Relaxed structures: GeS2

In GeS2, one S atom in 16 was replaced by C or Sn. All runs used one cell of 24 atoms, in which the atoms and the lattice relaxed.

GeS2 (P42/nmc), relaxed in PBEsol+D3 (SIESTA):
{"group": "P4_2/nmc", "origin": 2, "cell": {"a": 3.483, "c": 10.503}, "sites": [["Ge", "2a", 0.25, 0.75, 0.25], ["S", "4d", 0.25, 0.25, 0.1125]]}

C substituting for S in GeS2 (P42/nmc), 1 in 16, spin-polarized, relaxed in r2SCAN+D3(BJ) (VASP):
24
Lattice="0 6.9398 0 -6.9203 0 0 3.4601 3.4699 10.9012" pbc="T T T"
S -3.452 1.718 1.362
S -0.008 1.718 1.362
S -3.452 5.222 1.362
S -0.008 5.222 1.362
S -5.19 6.94 4.034
S -1.73 6.94 4.036
S -5.19 3.47 4.056
S -1.73 3.47 4.065
Ge -3.46 6.94 5.443
Ge 0 6.94 5.443
Ge -3.464 3.47 5.468
Ge 0.004 3.47 5.468
S -3.464 5.216 6.861
S 0.004 5.216 6.861
S -3.464 8.663 6.861
S 0.004 8.663 6.861
S 1.73 3.47 9.425
S -1.73 3.47 9.46
S -1.73 6.94 9.469
C 1.73 6.94 9.951
Ge 1.73 5.218 10.823
Ge 1.73 8.661 10.823
Ge -1.73 5.191 10.88
Ge -1.73 8.688 10.88

C substituting for S in GeS2 (P42/nmc), 1 in 16, spin-polarized, relaxed in rev-vdW-DF2 (VASP):
24
Lattice="0 6.9881 0 -6.9724 0 0 3.4862 3.494 10.7533" pbc="T T T"
S -3.474 1.728 1.378
S -0.012 1.728 1.378
S -3.474 5.26 1.378
S -0.012 5.26 1.378
S -5.229 6.988 3.939
S -1.743 6.988 3.943
S -5.229 3.494 3.969
S -1.743 3.494 3.98
Ge -3.491 3.494 5.404
Ge 0.004 3.494 5.404
Ge -3.487 6.988 5.372
Ge 0 6.988 5.372
S -3.492 5.256 6.816
S 0.006 5.256 6.816
S -3.492 8.72 6.816
S 0.006 8.72 6.816
S 1.743 3.494 9.248
S -1.743 3.494 9.29
S -1.743 6.988 9.301
C 1.743 6.988 9.765
Ge -1.743 5.226 10.734
Ge 1.743 5.266 10.659
Ge 1.743 8.71 10.659
Ge -1.743 8.75 10.734

C substituting for S in GeS2 (P42/nmc), 1 in 16, spin-polarized, relaxed in SCAN+rVV10 (VASP):
24
Lattice="0 6.9441 0 -6.9257 0 0 3.4628 3.472 10.9214" pbc="T T T"
S -3.453 1.718 1.368
S -0.01 1.718 1.368
S -3.453 5.226 1.368
S -0.01 5.226 1.368
S -5.194 6.944 4.042
S -1.731 6.944 4.045
S -5.194 3.472 4.053
S -1.731 3.472 4.065
Ge -3.469 3.472 5.469
Ge 0.006 3.472 5.469
Ge -3.463 6.944 5.455
Ge 0 6.944 5.455
S -3.467 5.217 6.872
S 0.004 5.217 6.872
S -3.467 8.672 6.872
S 0.004 8.672 6.872
S 1.731 3.472 9.444
S -1.731 3.472 9.481
S -1.731 6.944 9.494
C 1.731 6.944 9.965
Ge 1.731 5.226 10.843
Ge 1.731 8.662 10.843
Ge -1.731 5.191 10.908
Ge -1.731 8.698 10.908

C substituting for S in GeS2 (P42/nmc), 1 in 16, spin-polarized, relaxed in PBEsol+D3 (SIESTA):
24
Lattice="0 6.9445 0 -6.9395 0 0 3.4697 3.4723 10.3685" pbc="T T T"
S -3.453 1.716 1.396
S -0.017 1.716 1.396
S -3.453 5.228 1.396
S -0.017 5.228 1.396
S -5.205 6.945 3.726
S -1.735 6.945 3.731
S -5.205 3.472 3.762
S -1.735 3.472 3.776
Ge -3.476 3.472 5.217
Ge 0.006 3.472 5.217
Ge -3.471 6.945 5.179
Ge 0.001 6.945 5.179
S -3.481 5.227 6.646
S 0.011 5.227 6.646
S -3.481 8.662 6.646
S 0.011 8.662 6.646
S -1.735 3.472 8.894
S 1.735 3.472 8.854
S -1.735 6.945 8.909
C 1.735 6.945 9.312
Ge 1.735 5.252 10.261
Ge 1.735 8.637 10.261
Ge -1.735 5.192 10.358
Ge -1.735 8.697 10.358

Sn substituting for S in GeS2 (P42/nmc), 1 in 16, relaxed in r2SCAN+D3(BJ) (VASP):
24
Lattice="0 7.1021 0 -6.9058 0 0.1311 3.2492 3.5511 11.3438" pbc="T T T"
Ge -1.812 1.809 0.077
Ge -1.812 5.302 0.077
Ge -5.337 1.711 0.347
Ge -5.337 5.401 0.347
S -0.122 1.722 1.611
S -3.528 1.811 1.585
S -3.528 5.301 1.585
S -0.122 5.39 1.611
S -1.766 3.556 4.245
S -5.236 3.556 4.325
S -5.234 7.107 4.338
S -1.787 7.107 4.268
Ge -0.026 3.556 5.64
Ge -0.033 7.107 5.643
Ge -3.47 3.556 5.678
Ge -3.482 7.107 5.71
S -0.012 5.331 7.033
S -0.012 8.883 7.033
S -3.442 5.317 7.083
S -3.442 8.897 7.083
Sn 1.948 7.107 9.439
S -2.129 3.556 10.226
S 1.29 3.556 10.151
S -2.293 7.107 10.254

Sn substituting for S in GeS2 (P42/nmc), 1 in 16, relaxed in rev-vdW-DF2 (VASP):
24
Lattice="0 7.1593 0 -6.9611 0 0.1275 3.2769 3.5797 11.1203" pbc="T T T"
Ge -1.828 1.834 0.045
Ge -1.828 5.336 0.045
Ge -5.379 1.723 0.331
Ge -5.379 5.447 0.331
S -0.127 1.734 1.61
S -3.554 1.82 1.588
S -3.554 5.349 1.588
S -0.127 5.435 1.61
S -1.765 3.585 4.133
S -1.81 7.164 4.148
S -5.275 3.585 4.213
S -5.285 7.164 4.219
Ge -0.044 7.164 5.547
Ge -3.491 3.585 5.58
Ge -0.018 3.585 5.558
Ge -3.518 7.164 5.61
S -3.472 5.363 7.01
S -0.022 5.382 6.971
S -0.022 8.946 6.971
S -3.472 8.966 7.01
Sn 1.992 7.164 9.151
S 1.301 3.585 9.882
S -2.141 3.585 9.96
S -2.299 7.164 9.99

Sn substituting for S in GeS2 (P42/nmc), 1 in 16, relaxed in SCAN+rVV10 (VASP):
24
Lattice="0 7.1066 0 -6.9078 0 0.1307 3.2493 3.5533 11.265" pbc="T T T"
Ge -1.812 1.817 0.045
Ge -1.812 5.299 0.045
Ge -5.342 1.712 0.329
Ge -5.342 5.405 0.329
S -0.127 1.727 1.592
S -3.529 1.812 1.563
S -3.529 5.304 1.563
S -0.127 5.389 1.592
S -1.747 3.558 4.228
S -1.804 7.112 4.25
S -5.211 3.558 4.304
S -5.249 7.112 4.318
Ge 0 3.558 5.617
Ge -0.045 7.112 5.625
Ge -3.449 3.558 5.669
Ge -3.496 7.112 5.695
S -0.015 5.335 7.018
S -0.015 8.888 7.018
S -3.451 5.325 7.076
S -3.451 8.898 7.076
Sn 1.961 7.112 9.319
S 1.286 3.558 10.045
S -2.136 3.558 10.126
S -2.305 7.112 10.152

Sn substituting for S in GeS2 (P42/nmc), 1 in 16, relaxed in PBEsol+D3 (SIESTA):
24
Lattice="0 7.1237 0 -6.9266 0 0.116 3.2713 3.5618 10.6823" pbc="T T T"
Ge -1.811 1.823 0.035
Ge -1.811 5.31 0.035
Ge -5.34 1.714 0.285
Ge -5.34 5.419 0.285
S -0.113 1.725 1.602
S -3.531 1.809 1.582
S -3.531 5.324 1.582
S -0.113 5.408 1.602
S -1.744 3.567 3.902
S -1.802 7.129 3.921
S -5.248 3.567 3.984
S -5.259 7.129 3.989
Ge -0.047 7.129 5.34
Ge -3.466 3.567 5.361
Ge -0.013 3.567 5.36
Ge -3.5 7.129 5.399
S -3.461 5.333 6.815
S -0.038 5.361 6.79
S -3.461 8.924 6.815
S -0.038 8.896 6.79
Sn 1.963 7.129 8.724
S 1.31 3.567 9.407
S -2.105 3.567 9.46
S -2.258 7.129 9.503
